Relaxed structures: Sn2AsTe

In Sn2AsTe, one Te atom in 7 was replaced by P, Se or I. All runs used one cell of 28 atoms, in which the atoms and the lattice relaxed.

Sn2AsTe (R-3m), relaxed in r2SCAN (VASP):
{"group": "R-3m", "cell": {"a": 4.227, "c": 21.349}, "sites": [["As", "3a", 0, 0, 0], ["Sn", "6c", 0, 0, 0.2595], ["Te", "3b", 0, 0, 0.5]]}

Sn2AsTe (R-3m), relaxed in PBEsol (VASP):
{"group": "R-3m", "cell": {"a": 4.185, "c": 21.19}, "sites": [["As", "3a", 0, 0, 0], ["Sn", "6c", 0, 0, 0.2593], ["Te", "3b", 0, 0, 0.5]]}

P substituting for Te in Sn2AsTe (R-3m), 1 in 7, relaxed in r2SCAN (VASP):
{"group": "R-3", "cell": {"a": 11.123, "c": 21.033}, "sites": [["As", "3a", 0, 0, 0], ["As", "18f", 0.0431, 0.2368, 0.6673], ["P", "3b", 0, 0, 0.5], ["Sn", "6c", 0, 0, 0.2603], ["Sn", "18f", 0.0392, 0.2173, 0.4135], ["Sn", "18f", 0.0508, 0.2419, 0.9272], ["Te", "18f", 0.0478, 0.2377, 0.1664]]}

P substituting for Te in Sn2AsTe (R-3m), 1 in 7, relaxed in PBEsol (VASP):
{"group": "R-3", "cell": {"a": 11.021, "c": 20.852}, "sites": [["As", "3b", 0, 0, 0.5], ["As", "18f", 0.0406, 0.8029, 0.168], ["P", "3a", 0, 0, 0], ["Sn", "6c", 0, 0, 0.2397], ["Sn", "18f", 0.0383, 0.8216, 0.9132], ["Sn", "18f", 0.0509, 0.8092, 0.4269], ["Te", "18f", 0.0491, 0.811, 0.6668]]}

Se substituting for Te in Sn2AsTe (R-3m), 1 in 7, relaxed in r2SCAN (VASP):
{"group": "R-3", "cell": {"a": 11.148, "c": 21.238}, "sites": [["As", "3a", 0, 0, 0], ["As", "18f", 0.0454, 0.2383, 0.6671], ["Se", "3b", 0, 0, 0.5], ["Sn", "6c", 0, 0, 0.2596], ["Sn", "18f", 0.0447, 0.2308, 0.4092], ["Sn", "18f", 0.0489, 0.2397, 0.9265], ["Te", "18f", 0.0485, 0.2388, 0.1669]]}

Se substituting for Te in Sn2AsTe (R-3m), 1 in 7, relaxed in PBEsol (VASP):
{"group": "R-3", "cell": {"a": 11.04, "c": 21.071}, "sites": [["As", "3b", 0, 0, 0.5], ["As", "18f", 0.0448, 0.8063, 0.1673], ["Se", "3a", 0, 0, 0], ["Sn", "6c", 0, 0, 0.2405], ["Sn", "18f", 0.044, 0.8143, 0.9095], ["Sn", "18f", 0.049, 0.8095, 0.4262], ["Te", "18f", 0.0487, 0.81, 0.6669]]}

I substituting for Te in Sn2AsTe (R-3m), 1 in 7, relaxed in r2SCAN (VASP):
{"group": "R-3", "cell": {"a": 11.25, "c": 21.449}, "sites": [["As", "3b", 0, 0, 0.5], ["As", "18f", 0.0493, 0.8111, 0.1652], ["I", "3a", 0, 0, 0], ["Sn", "6c", 0, 0, 0.2405], ["Sn", "18f", 0.0465, 0.8097, 0.426], ["Sn", "18f", 0.0526, 0.8016, 0.9044], ["Te", "18f", 0.0482, 0.8097, 0.6671]]}

I substituting for Te in Sn2AsTe (R-3m), 1 in 7, relaxed in PBEsol (VASP):
{"group": "R-3", "cell": {"a": 11.125, "c": 21.285}, "sites": [["As", "3a", 0, 0, 0], ["As", "18f", 0.05, 0.2377, 0.665], ["I", "3b", 0, 0, 0.5], ["Sn", "6c", 0, 0, 0.2594], ["Sn", "18f", 0.0471, 0.237, 0.9259], ["Sn", "18f", 0.0523, 0.2501, 0.4048], ["Te", "18f", 0.0477, 0.2383, 0.1669]]}
